Computed properties of SrGdZn2Ga2 (P-3m1)

SrGdZn2Ga2 was modelled from SrYZn2Ga2 (P-3m1) by replacing Y by Gd.

Method
The geometry is from PBEsol (420 eV cutoff) under symmetry constraints. Values from the hybrid HISS, the machine-learned potential PET-OMat-S and r2SCAN follow a separate relaxation.

Computing times, on virtual CPUs of a shared AMD EPYC server
Method | k-points | One run
PBEsol | 10×10×5 | 53 s on 1 CPU
r2SCAN | 10×10×5 | 89 s on 2 CPUs
HISS | 8×8×4 | 2.6 min on 16 CPUs
PET-OMat-S | n/a | under 1 s on 1 CPU
One run is the wall time to compute the 6-atom cell from scratch, at fixed geometry with those k-points, plus any analysis of its bands, orbitals and charges, which differs between methods.

PBEsol: Without U the 4f levels lie too near the Fermi level. HISS: An open 4f shell can settle in one of several states, which need not be the lowest. r2SCAN: Without U the 4f levels lie too near the Fermi level. HISS tends to make a metal's bands too wide and its moments too large, so a GGA is often nearer to measurement. HISS is a doubly range-separated hybrid on PBE, with exact exchange only at middle range. The density of states is a broadened average over interpolated bands, and can be 20% or more from the value at the Fermi level itself. Bulk SrGdZn2Ga2 was computed with parallel spins. At its relaxed geometry under PBEsol, the lower of two antiparallel starts ends within 15 meV per magnetic atom, so the true order is left open.

Structure
The crystal is trigonal (P-3m1). Its primitive cell in extended XYZ format, in Å:
6
Lattice="4.467 0 0 -2.2335 3.8685 0 0 0 7.5979" pbc="T T T"
Zn 0 2.579 2.263
Zn 2.233 1.29 5.334
Ga 0 2.579 5.347
Ga 2.233 1.29 2.251
Sr 0 0 0
Gd 0 0 3.799

Stability
At 0 K, PBEsol finds no imaginary vibration at the zone centre.

Properties
Property | PBEsol | HISS | PET-OMat-S | r2SCAN
Formation energy (eV/atom) | −0.512 | n/a | −0.496 | −0.542
Spin moment per atom (μB) | 1.17 | 1.19 | n/a | 1.19
Volume per atom (Å³) | 21.88 | 22.90 | 23.14 | 22.58
Bulk modulus (GPa) | 55 | n/a | 47 | 56
Density of states at E_F (states/eV per atom) | 0.40 | 0.30 | n/a | 0.36
Shear modulus (GPa) | 40 | n/a | 32 | 40
Debye temperature from elasticity (K) | 291 | n/a | 262 | 293
Highest phonon at Γ (cm⁻¹) | 205 | n/a | 188 | 203

It has no band gap in PBEsol. It has none in HISS either.